Relaxed structures: Hf2Sn2S7Se

In Hf2Sn2S7Se, every Sn atom was replaced by Ti, Zr or Pt. Each began in the structure of Hf2Sn2S7Se, and the atoms and the lattice relaxed within its symmetry.

Hf2Ti2S7Se (Cm), relaxed in PBEsol (GPAW):
{"group": "Cm", "cell": {"a": 12.053, "b": 7.248, "c": 6.898, "beta": 124.29}, "sites": [["Hf", "4b", 0.3752, 0.2533, 0.3679], ["S", "2a", 0.3694, 0.5, 0.6221], ["S", "2a", 0.3735, 0.5, 0.1137], ["S", "2a", 0.3806, 0, 0.1257], ["S", "4b", 0.1235, 0.2628, 0.1289], ["S", "4b", 0.1276, 0.2646, 0.6327], ["Se", "2a", 0.3719, 0, 0.6464], ["Ti", "2a", 0.1233, 0.5, 0.8636], ["Ti", "2a", 0.1286, 0.5, 0.3695]]}

Hf2Zr2S7Se (Cm), relaxed in PBEsol (GPAW):
{"group": "Cm", "cell": {"a": 12.558, "b": 7.275, "c": 7.284, "beta": 124.95}, "sites": [["Hf", "4b", 0.3754, 0.2521, 0.3726], ["S", "2a", 0.3734, 0.5, 0.6148], ["S", "2a", 0.3753, 0.5, 0.1293], ["S", "2a", 0.3777, 0, 0.1347], ["S", "4b", 0.1215, 0.2551, 0.6202], ["S", "4b", 0.1295, 0.2543, 0.128], ["Se", "2a", 0.3678, 0, 0.6306], ["Zr", "2a", 0.1253, 0.5, 0.3734], ["Zr", "2a", 0.1277, 0.5, 0.8756]]}

Hf2Pt2S7Se (Cm), relaxed in r2SCAN (VASP):
{"group": "Cm", "cell": {"a": 12.089, "b": 7.329, "c": 7.229, "beta": 126.24}, "sites": [["Hf", "4b", 0.125, 0.2457, 0.6452], ["Pt", "2a", 0.3636, 0, 0.103], ["Pt", "2a", 0.3835, 0, 0.6248], ["S", "2a", 0.1065, 0, 0.8637], ["S", "2a", 0.1372, 0.5, 0.8891], ["S", "2a", 0.1381, 0, 0.4047], ["S", "4b", 0.3665, 0.2164, 0.3548], ["S", "4b", 0.3837, 0.218, 0.8732], ["Se", "2a", 0.1207, 0.5, 0.3683]]}

Hf2Pt2S7Se (Cm), relaxed in PBEsol (GPAW):
{"group": "Cm", "cell": {"a": 11.844, "b": 7.245, "c": 7.212, "beta": 127.02}, "sites": [["Hf", "4b", 0.1245, 0.2464, 0.6499], ["Pt", "2a", 0.3558, 0, 0.0907], ["Pt", "2a", 0.3912, 0, 0.6279], ["S", "2a", 0.0925, 0, 0.8539], ["S", "2a", 0.1404, 0, 0.4099], ["S", "2a", 0.1519, 0.5, 0.9085], ["S", "4b", 0.3601, 0.2165, 0.3446], ["S", "4b", 0.3898, 0.2176, 0.8752], ["Se", "2a", 0.1196, 0.5, 0.3696]]}

Hf2Pt2S7Se (Cm), held on the lattice of Hf2Sn2S7Se, relaxed in r2SCAN (VASP):
{"group": "Cm", "cell": {"a": 12.826, "b": 7.357, "c": 7.362, "beta": 124.52}, "sites": [["Hf", "4b", 0.3736, 0.255, 0.3585], ["Pt", "2a", 0.1218, 0.5, 0.3763], ["Pt", "2a", 0.1308, 0.5, 0.8865], ["S", "2a", 0.3516, 0.5, 0.5864], ["S", "2a", 0.3731, 0.5, 0.1212], ["S", "2a", 0.3857, 0, 0.1391], ["S", "4b", 0.1188, 0.2858, 0.6265], ["S", "4b", 0.1302, 0.283, 0.1367], ["Se", "2a", 0.3918, 0, 0.6467]]}

Hf2Pt2S7Se (Cm), held on the lattice of Hf2Sn2S7Se, relaxed in PBEsol (GPAW):
{"group": "Cm", "cell": {"a": 12.715, "b": 7.263, "c": 7.287, "beta": 124.37}, "sites": [["Hf", "4b", 0.3749, 0.2541, 0.3529], ["Pt", "2a", 0.1151, 0.5, 0.3743], ["Pt", "2a", 0.1375, 0.5, 0.8985], ["S", "2a", 0.3427, 0.5, 0.5754], ["S", "2a", 0.3753, 0, 0.1196], ["S", "2a", 0.382, 0.5, 0.1213], ["S", "4b", 0.1193, 0.2837, 0.6332], ["S", "4b", 0.1302, 0.2818, 0.1429], ["Se", "2a", 0.3988, 0, 0.6528]]}
